Relaxed structures: TaNbMo2C2

The amount of N in TaNbMo2C2 was varied, by putting it in place of one C atom (next to 6 Mo) in cells of 36 and 12 atoms. In each cell the atoms and the lattice relaxed.

TaNbMo2C2 (P3m1), relaxed in LDA (VASP):
{"group": "P3m1", "cell": {"a": 3.061, "c": 18.934}, "sites": [["C", "1c", "2/3", "1/3", 0.0025], ["C", "1c", "2/3", "1/3", 0.2527], ["C", "1c", "2/3", "1/3", 0.5011], ["C", "1c", "2/3", "1/3", 0.7433], ["Mo", "1a", 0, 0, 0.3133], ["Mo", "1a", 0, 0, 0.5613], ["Mo", "1b", "1/3", "2/3", 0.1925], ["Mo", "1b", "1/3", "2/3", 0.683], ["Nb", "1a", 0, 0, 0.0684], ["Nb", "1a", 0, 0, 0.8079], ["Ta", "1b", "1/3", "2/3", 0.4363], ["Ta", "1b", "1/3", "2/3", 0.9376]]}

N substituting for C (next to 6 Mo) in TaNbMo2C2 (P3m1), 8.33% N, relaxed in LDA (VASP):
{"group": "P31m", "cell": {"a": 5.306, "c": 18.9}, "sites": [["C", "1a", 0, 0, 0.0027], ["C", "1a", 0, 0, 0.501], ["C", "1a", 0, 0, 0.7432], ["C", "2b", "1/3", "2/3", 0.0027], ["C", "2b", "1/3", "2/3", 0.2528], ["C", "2b", "1/3", "2/3", 0.5009], ["C", "2b", "1/3", "2/3", 0.7432], ["Mo", "3c", 0, 0.3326, 0.3128], ["Mo", "3c", 0, 0.3333, 0.5608], ["Mo", "3c", 0, 0.6667, 0.683], ["Mo", "3c", 0, 0.6678, 0.1933], ["N", "1a", 0, 0, 0.2528], ["Nb", "3c", 0, 0.3333, 0.8078], ["Nb", "3c", 0, 0.3335, 0.0688], ["Ta", "3c", 0, 0.6664, 0.436], ["Ta", "3c", 0, 0.6667, 0.9379]]}

N substituting for C (next to 6 Mo) in TaNbMo2C2 (P3m1), 25% N, relaxed in LDA (VASP):
12
Lattice="3.0681 0 0 -1.5341 2.6571 0 0 0 18.8177" pbc="T T T"
C 0 1.771 0.061
Nb 1.534 0.886 1.313
Mo 0 0 3.668
N 0 1.771 4.753
Mo 1.534 0.886 5.862
Ta 0 0 8.189
C 0 1.771 9.415
Mo 1.534 0.886 10.544
Mo 0 0 12.844
C 0 1.771 13.984
Nb 1.534 0.886 15.203
Ta 0 0 17.662
